Relaxed structures: MoSi2

The amount of Sn in MoSi2 was varied, by putting it in place of one Si atom in cells of 54, 27 and 9 atoms. In each cell the atoms and the lattice relaxed.

MoSi2 (P6222), relaxed in HISS:
{"group": "P6_222", "cell": {"a": 4.55, "c": 6.52}, "sites": [["Mo", "3c", 0, 0.5, "2/3"], ["Si", "6i", 0.1636, 0.3271, 0]]}

Sn substituting for Si in MoSi2 (P6222), 2.78% Sn, relaxed in r2SCAN:
54
Lattice="6.917 3.9859 0.009 6.917 -3.9859 0.009 -0.0171 0 -13.21" pbc="T T T"
Si 9.249 -1.275 -13.184
Mo 11.46 -0.035 -13.193
Mo 3.453 -1.991 -10.993
Si 1.125 -0.656 -11.002
Si 5.736 -0.655 -10.993
Si 10.338 -0.656 -10.97
Si 3.474 0.654 -10.985
Si 8.081 0.664 -10.983
Mo 5.752 1.994 -10.979
Mo 8.095 -1.972 -10.925
Si 12.634 0.619 -10.899
Mo 5.751 -1.988 -8.783
Si 3.47 -0.651 -8.796
Si 8.091 -0.641 -8.775
Si 1.125 0.648 -8.793
Si 5.737 0.651 -8.793
Si 10.351 0.66 -8.778
Mo 3.463 1.999 -8.784
Mo 8.063 1.996 -8.786
Si 5.776 3.316 -8.765
Si 6.908 -2.679 -6.596
Si 4.6 -1.302 -6.6
Si 9.217 -1.302 -6.592
Mo 2.297 0.004 -6.608
Mo 6.908 0.003 -6.596
Mo 11.52 0.004 -6.584
Si 4.605 1.307 -6.6
Si 9.212 1.307 -6.592
Si 6.908 2.679 -6.596
Mo 8.066 -1.988 -4.409
Si 10.347 -0.651 -4.396
Si 5.725 -0.641 -4.417
Si 12.692 0.648 -4.399
Si 3.466 0.66 -4.414
Si 8.08 0.651 -4.399
Mo 5.754 1.996 -4.406
Mo 10.354 1.999 -4.408
Si 8.041 3.316 -4.427
Mo 5.722 -1.972 -2.267
Si 1.183 0.619 -2.293
Mo 10.364 -1.991 -2.199
Si 3.479 -0.656 -2.222
Si 8.081 -0.655 -2.199
Si 12.692 -0.656 -2.19
Si 5.736 0.664 -2.208
Si 10.343 0.654 -2.207
Mo 8.065 1.994 -2.212
Sn 6.917 -2.686 0.009
Si 4.568 -1.275 -0.008
Mo 2.357 -0.035 0.001
Mo 6.917 0.058 0.009
Si 4.607 1.313 0.006
Si 9.227 1.313 0.012
Si 6.917 2.593 0.009

Sn substituting for Si in MoSi2 (P6222), 2.78% Sn, relaxed in r2SCAN+SOC:
54
Lattice="6.9099 3.9875 0.0098 6.9099 -3.9875 0.0098 -0.0185 0 -13.2074" pbc="T T T"
Si 9.238 -1.277 -13.18
Mo 11.446 -0.034 -13.189
Mo 3.448 -1.991 -10.99
Si 1.122 -0.655 -11
Si 5.729 -0.655 -10.99
Si 10.327 -0.655 -10.965
Si 3.469 0.653 -10.981
Si 8.071 0.663 -10.98
Mo 5.745 1.994 -10.977
Mo 8.086 -1.973 -10.922
Si 12.62 0.618 -10.895
Mo 5.744 -1.99 -8.781
Si 3.466 -0.65 -8.794
Si 8.083 -0.64 -8.773
Si 1.123 0.647 -8.792
Si 5.73 0.65 -8.792
Si 10.339 0.659 -8.776
Mo 3.458 2 -8.781
Mo 8.054 1.997 -8.784
Si 5.769 3.318 -8.764
Si 6.901 -2.679 -6.594
Si 4.595 -1.303 -6.598
Si 9.206 -1.303 -6.59
Mo 2.293 0.004 -6.606
Mo 6.901 0.003 -6.594
Mo 11.508 0.004 -6.582
Si 4.6 1.309 -6.598
Si 9.202 1.309 -6.59
Si 6.901 2.679 -6.594
Mo 8.057 -1.99 -4.407
Si 10.335 -0.65 -4.394
Si 5.719 -0.64 -4.415
Si 8.071 0.65 -4.396
Si 12.678 0.647 -4.396
Si 3.462 0.659 -4.411
Mo 5.748 1.997 -4.404
Mo 10.343 2 -4.407
Si 8.032 3.318 -4.424
Mo 5.715 -1.973 -2.266
Si 1.181 0.618 -2.293
Mo 10.353 -1.991 -2.198
Si 3.474 -0.655 -2.223
Si 8.072 -0.655 -2.198
Si 12.679 -0.655 -2.188
Si 5.73 0.663 -2.208
Si 10.332 0.653 -2.207
Mo 8.056 1.994 -2.211
Sn 6.91 -2.687 0.01
Si 4.563 -1.277 -0.008
Mo 2.355 -0.034 0.001
Mo 6.91 0.058 0.01
Si 4.602 1.315 0.006
Si 9.217 1.315 0.013
Si 6.91 2.594 0.01

Sn substituting for Si in MoSi2 (P6222), 2.78% Sn, relaxed in HISS:
54
Lattice="6.8616 3.9592 0.0091 6.8616 -3.9592 0.0091 -0.0173 0 -13.0803" pbc="T T T"
Si 9.173 -1.265 -13.056
Mo 11.369 -0.034 -13.062
Mo 3.424 -1.977 -10.885
Si 1.111 -0.649 -10.895
Si 5.687 -0.648 -10.883
Si 10.253 -0.649 -10.86
Si 3.448 0.646 -10.876
Si 8.019 0.657 -10.875
Mo 5.705 1.978 -10.873
Mo 8.029 -1.959 -10.818
Si 12.539 0.613 -10.794
Mo 5.703 -1.976 -8.697
Si 3.445 -0.644 -8.709
Si 8.029 -0.635 -8.689
Si 1.112 0.642 -8.707
Si 5.688 0.644 -8.707
Si 10.265 0.653 -8.694
Mo 3.435 1.986 -8.697
Mo 7.997 1.983 -8.701
Si 5.731 3.296 -8.682
Si 6.853 -2.662 -6.531
Si 4.563 -1.291 -6.535
Si 9.143 -1.291 -6.527
Mo 2.278 0.004 -6.542
Mo 6.853 0.003 -6.531
Mo 11.428 0.004 -6.52
Si 4.568 1.296 -6.534
Si 9.138 1.296 -6.528
Si 6.853 2.664 -6.531
Mo 8.003 -1.976 -4.365
Si 5.676 -0.635 -4.373
Si 10.261 -0.644 -4.353
Si 8.018 0.644 -4.355
Si 12.594 0.642 -4.356
Si 3.441 0.653 -4.368
Mo 5.709 1.983 -4.361
Mo 10.271 1.986 -4.365
Si 7.975 3.296 -4.381
Si 1.167 0.613 -2.268
Mo 5.676 -1.959 -2.244
Mo 10.282 -1.977 -2.177
Si 3.453 -0.649 -2.202
Si 8.019 -0.648 -2.179
Si 10.258 0.646 -2.186
Si 5.687 0.657 -2.187
Mo 8.001 1.978 -2.189
Si 5.733 3.31 -2.177
Sn 6.862 -2.671 0.009
Si 4.533 -1.265 -0.006
Mo 2.337 -0.034 0
Mo 6.862 0.056 0.009
Si 4.569 1.303 0.005
Si 9.154 1.303 0.013
Si 6.862 2.581 0.009

Sn substituting for Si in MoSi2 (P6222), 5.56% Sn, relaxed in r2SCAN:
27
Lattice="-6.9443 -4.0041 -0.0207 6.9443 -4.0041 0.0207 -2.2952 4.0041 6.6223" pbc="T T T"
Sn 0 -6.708 0
Si 2.36 -5.286 0.028
Mo -4.574 -4.036 -0.014
Mo 4.574 -4.036 0.014
Mo 0 -3.942 0
Si -2.32 -2.681 -0.006
Si 0 -1.398 0
Si -1.17 -4.679 2.18
Si -3.44 -3.355 2.208
Si 1.184 -3.332 2.215
Mo -5.755 -1.974 2.248
Mo -1.146 -1.998 2.212
Mo 3.483 -1.995 2.221
Si 1.145 -0.654 2.21
Si -3.502 -0.641 2.206
Si -1.189 0.618 2.294
Si -1.106 -3.387 4.329
Mo -3.484 -1.974 4.353
Mo 1.166 -1.995 4.422
Si -1.125 -0.675 4.442
Si 3.504 -0.654 4.433
Si -5.738 -0.641 4.395
Si 1.145 0.649 4.414
Si -3.479 0.673 4.408
Mo -1.149 2.006 4.41
Si -4.655 -1.282 6.594
Si 0.025 1.323 6.628

Sn substituting for Si in MoSi2 (P6222), 5.56% Sn, relaxed in PBEsol:
27
Lattice="-6.9283 -3.9954 -0.0204 6.9283 -3.9954 0.0204 -2.2901 3.9954 6.6075" pbc="T T T"
Sn 0 -6.691 0
Si 2.353 -5.279 0.027
Mo -4.564 -4.027 -0.014
Mo 4.564 -4.027 0.014
Mo 0 -3.934 0
Si -2.314 -2.673 -0.006
Si 0 -1.393 0
Si -1.166 -4.669 2.175
Si -3.434 -3.346 2.202
Si 1.179 -3.325 2.209
Mo -5.742 -1.97 2.244
Mo -1.145 -1.993 2.208
Mo 3.475 -1.991 2.217
Si 1.144 -0.653 2.205
Si -3.491 -0.642 2.201
Si -1.186 0.618 2.286
Si -1.104 -3.377 4.321
Mo -3.477 -1.97 4.343
Mo 1.163 -1.991 4.411
Si -1.124 -0.674 4.432
Si 3.494 -0.653 4.422
Si -5.727 -0.642 4.386
Si 1.144 0.649 4.405
Si -3.469 0.671 4.398
Mo -1.145 2.002 4.4
Si -4.643 -1.284 6.58
Si 0.024 1.322 6.613

Sn substituting for Si in MoSi2 (P6222), 5.56% Sn, relaxed in r2SCAN+SOC:
27
Lattice="-6.9435 -4.004 -0.0207 6.9435 -4.004 0.0207 -2.2949 4.004 6.6229" pbc="T T T"
Sn 0 -6.707 0
Si 2.36 -5.286 0.028
Mo -4.574 -4.036 -0.014
Mo 4.574 -4.036 0.014
Mo 0 -3.942 0
Si -2.32 -2.681 -0.006
Si 0 -1.398 0
Si -1.17 -4.678 2.18
Si -3.44 -3.355 2.208
Si 1.184 -3.332 2.215
Mo -5.755 -1.974 2.249
Mo -1.146 -1.998 2.213
Mo 3.482 -1.995 2.222
Si 1.145 -0.654 2.21
Si -3.501 -0.641 2.207
Si -1.188 0.618 2.294
Si -1.107 -3.386 4.329
Mo -3.484 -1.974 4.353
Mo 1.166 -1.995 4.422
Si -1.125 -0.674 4.443
Si 3.504 -0.654 4.433
Si -5.737 -0.641 4.396
Si 1.145 0.649 4.415
Si -3.479 0.672 4.408
Mo -1.149 2.006 4.41
Si -4.655 -1.282 6.595
Si 0.025 1.323 6.629

Sn substituting for Si in MoSi2 (P6222), 5.56% Sn, relaxed in HISS:
27
Lattice="-6.8942 -3.9748 -0.0204 6.8942 -3.9748 0.0204 -2.2787 3.9748 6.5592" pbc="T T T"
Sn 0 -6.659 0
Si 2.341 -5.246 0.026
Mo 4.543 -4.006 0.014
Mo 0 -3.915 0
Si -2.304 -2.664 -0.006
Si 0 -1.383 0
Si -1.165 -4.642 2.161
Si -3.413 -3.331 2.187
Si 1.177 -3.309 2.194
Mo -5.715 -1.96 2.226
Mo -1.137 -1.984 2.191
Mo 3.458 -1.981 2.2
Si -3.479 -0.637 2.185
Si 1.134 -0.649 2.189
Si -1.174 0.614 2.269
Si -1.105 -3.361 4.29
Mo -3.458 -1.96 4.313
Mo 1.157 -1.981 4.379
Si -1.114 -0.668 4.398
Si -5.694 -0.637 4.354
Si 3.482 -0.649 4.39
Si 1.135 0.644 4.372
Si -3.456 0.666 4.365
Mo -1.141 1.991 4.368
Si -4.619 -1.271 6.533
Mo -6.822 -0.031 6.545
Si 0.025 1.311 6.565

Sn substituting for Si in MoSi2 (P6222), 16.7% Sn, relaxed in r2SCAN:
9
Lattice="4.732 0 0.0428 -2.366 4.0772 -0.0214 0.0607 0 6.7064" pbc="T T T"
Mo 2.366 0.005 0.021
Sn 0 1.341 0
Si 2.366 2.715 0.021
Si -1.202 3.406 2.2
Mo 1.24 2.083 2.307
Si 3.53 0.635 2.367
Si 1.263 0.635 4.382
Mo 3.553 2.083 4.442
Si 1.263 3.406 4.506

Sn substituting for Si in MoSi2 (P6222), 16.7% Sn, relaxed in PBEsol:
9
Lattice="4.7165 0 0.0423 -2.3583 4.0655 -0.0211 0.0599 0 6.6909" pbc="T T T"
Mo 2.358 0.006 0.021
Sn 0 1.339 0
Si 2.358 2.705 0.021
Si -1.196 3.395 2.195
Mo 1.235 2.076 2.301
Si 3.518 0.635 2.357
Si 1.258 0.635 4.376
Mo 3.541 2.076 4.432
Si 1.256 3.395 4.496

Sn substituting for Si in MoSi2 (P6222), 16.7% Sn, relaxed in r2SCAN+SOC:
9
Lattice="4.7315 0 0.0427 -2.3657 4.077 -0.0214 0.0605 0 6.7065" pbc="T T T"
Mo 2.366 0.005 0.021
Sn 0 1.341 0
Si 2.366 2.715 0.021
Si -1.202 3.406 2.2
Mo 1.24 2.082 2.307
Si 3.53 0.635 2.367
Si 1.262 0.635 4.383
Mo 3.552 2.082 4.442
Si 1.263 3.406 4.506

Sn substituting for Si in MoSi2 (P6222), 16.7% Sn, relaxed in HISS:
9
Lattice="4.6927 0 0.0416 -2.3463 4.0427 -0.0208 0.0589 0 6.646" pbc="T T T"
Mo 2.346 0.005 0.021
Sn 0 1.33 0
Si 2.346 2.695 0.021
Si -1.196 3.378 2.182
Si 3.507 0.63 2.342
Mo 1.228 2.063 2.285
Si 1.245 0.63 4.345
Mo 3.524 2.063 4.403
Si 1.255 3.378 4.464
